Relaxed structures: CH3Cl3Sn

Hydrostatic pressure was applied to CH3Cl3Sn. The atoms and the lattice relaxed at each pressure.

CH3Cl3Sn (Pnma), relaxed in r2SCAN+D3(BJ):
{"group": "Pnma", "cell": {"a": 6.341, "b": 9.591, "c": 10.26}, "sites": [["C", "4c", 0.17, 0.25, 0.9769], ["Cl", "4c", 0.1973, 0.25, 0.334], ["Cl", "8d", 0.1508, 0.0645, 0.6449], ["H", "4c", 0.1193, 0.25, 0.8758], ["H", "8d", 0.1186, 0.1565, 0.0274], ["Sn", "4c", 0.0036, 0.25, 0.5261]]}

CH3Cl3Sn (Pnma), relaxed in rVV10:
{"group": "Pnma", "cell": {"a": 6.313, "b": 9.463, "c": 10.215}, "sites": [["C", "4c", 0.1619, 0.25, 0.9733], ["Cl", "4c", 0.2052, 0.25, 0.3311], ["Cl", "8d", 0.1567, 0.0598, 0.6475], ["H", "4c", 0.1168, 0.25, 0.87], ["H", "8d", 0.111, 0.1542, 0.0238], ["Sn", "4c", 0.0031, 0.25, 0.5255]]}

CH3Cl3Sn (Pnma), at 2 GPa, relaxed in r2SCAN+D3(BJ):
{"group": "Pnma", "cell": {"a": 6.083, "b": 9.008, "c": 9.775}, "sites": [["C", "4c", 0.1424, 0.25, 0.9709], ["Cl", "4c", 0.2008, 0.25, 0.3245], ["Cl", "8d", 0.1538, 0.0571, 0.6471], ["H", "4c", 0.0998, 0.25, 0.8633], ["H", "8d", 0.0852, 0.1505, 0.0219], ["Sn", "4c", 0.0114, 0.75, 0.4792]]}

CH3Cl3Sn (Pnma), at 2 GPa, relaxed in rVV10:
{"group": "Pnma", "cell": {"a": 6.084, "b": 8.972, "c": 9.842}, "sites": [["C", "4c", 0.138, 0.25, 0.9659], ["Cl", "4c", 0.2093, 0.25, 0.3234], ["Cl", "8d", 0.1605, 0.0538, 0.6483], ["H", "4c", 0.1025, 0.25, 0.8573], ["H", "8d", 0.081, 0.149, 0.0163], ["Sn", "4c", 0.0101, 0.75, 0.4798]]}

CH3Cl3Sn (Pnma), at 4 GPa, relaxed in r2SCAN+D3(BJ):
{"group": "Pnma", "cell": {"a": 5.979, "b": 8.713, "c": 9.515}, "sites": [["C", "4c", 0.128, 0.25, 0.9681], ["Cl", "4c", 0.2033, 0.25, 0.3201], ["Cl", "8d", 0.1541, 0.0542, 0.6482], ["H", "4c", 0.0895, 0.25, 0.8572], ["H", "8d", 0.0682, 0.1472, 0.0197], ["Sn", "4c", 0.0216, 0.75, 0.4831]]}

CH3Cl3Sn (Pnma), at 4 GPa, relaxed in rVV10:
{"group": "Pnma", "cell": {"a": 5.994, "b": 8.726, "c": 9.576}, "sites": [["C", "4c", 0.1234, 0.25, 0.9653], ["Cl", "4c", 0.2091, 0.25, 0.3197], ["Cl", "8d", 0.1591, 0.0518, 0.6501], ["H", "4c", 0.0888, 0.25, 0.8538], ["H", "8d", 0.0654, 0.1462, 0.0169], ["Sn", "4c", 0.0213, 0.75, 0.4824]]}

CH3Cl3Sn (Pnma), at 6 GPa, relaxed in r2SCAN+D3(BJ):
{"group": "Pnma", "cell": {"a": 5.92, "b": 8.521, "c": 9.308}, "sites": [["C", "4c", 0.1166, 0.25, 0.9679], ["Cl", "4c", 0.2026, 0.25, 0.3175], ["Cl", "8d", 0.1532, 0.0527, 0.6497], ["H", "4c", 0.0772, 0.25, 0.8548], ["H", "8d", 0.0568, 0.145, 0.0208], ["Sn", "4c", 0.0308, 0.75, 0.4849]]}

CH3Cl3Sn (Pnma), at 6 GPa, relaxed in rVV10:
{"group": "Pnma", "cell": {"a": 5.945, "b": 8.581, "c": 9.33}, "sites": [["C", "4c", 0.1119, 0.25, 0.9675], ["Cl", "4c", 0.2045, 0.25, 0.3175], ["Cl", "8d", 0.1585, 0.051, 0.6527], ["H", "4c", 0.0711, 0.25, 0.8541], ["H", "8d", 0.0563, 0.1446, 0.0216], ["Sn", "4c", 0.0306, 0.75, 0.4817]]}
